Ta4Pt4Si3Ge (Pm)

This crystal was modelled from HfPtSi (Pnma) by replacing Hf by Ta, then replacing 25% of the Si by Ge in an ordered pattern.

Structure relaxed by r2SCAN in a DFT program. Also run on that structure: the hybrid HISS+SOC. Relaxed separately: the hybrid HSE06 and PBEsol.

Computing times, on virtual CPUs of a shared AMD EPYC server
Method | k-points | One run
r2SCAN | 5×9×5 | 2.8 min on 1 CPU
PBEsol | 5×9×5 | 1.9 min on 1 CPU
HISS+SOC | 5×9×5 | 8 min on 16 CPUs
HSE06 | 5×9×5 | 83 s on 8 CPUs
One run is the wall time to compute the 12-atom cell from scratch, at fixed geometry with those k-points, plus any analysis of its bands, orbitals and charges, which differs between methods.

HSE06 tends to make a metal's bands too wide and its moments too large, so a GGA is often nearer to measurement. HISS+SOC tends to make a metal's bands too wide and its moments too large, so a GGA is often nearer to measurement. HISS is a doubly range-separated hybrid on PBE, with exact exchange only at middle range. The density of states is a broadened average over interpolated bands, and can be 20% or more from the value at the Fermi level itself.

The crystal is monoclinic (Pm). Its primitive cell in POSCAR format:
Ta4Pt4Si3Ge
1.0
6.4621 0 -0.0086
0 3.8137 0
-0.0099 0 7.4556
Ge Si Ta Pt
1 3 4 4
Direct
0.7743 0.25 0.3705
0.2246 0.75 0.6257
0.7311 0.75 0.8782
0.2695 0.25 0.1255
0.5201 0.25 0.6616
0.4763 0.75 0.3406
0.9743 0.75 0.1605
0.0292 0.25 0.838
0.6456 0.25 0.0564
0.3477 0.75 0.9317
0.8436 0.75 0.5834
0.1637 0.25 0.428

Method | Formation energy (eV/atom) | Volume per atom (Å³) | Density of states within 0.4 eV of E_F (states/eV per atom)
r2SCAN | −0.679 | 15.31 | 0.46
HSE06 | −0.791 | 15.24 | 0.36
PBEsol | −0.699 | 15.13 | 0.51
HISS+SOC | n/a | n/a | 0.35

It has no band gap in r2SCAN, and the states at the Fermi level are mainly Ta d and Pt d. It has none in HISS+SOC or HSE06 either.

At 0 K, the machine-learned potential SevenNet-0 finds no imaginary vibration in a supercell of 48 atoms. Its r2SCAN energy of mixing from TaPtSi and TaPtGe in the Pnma structure is −4 meV/atom.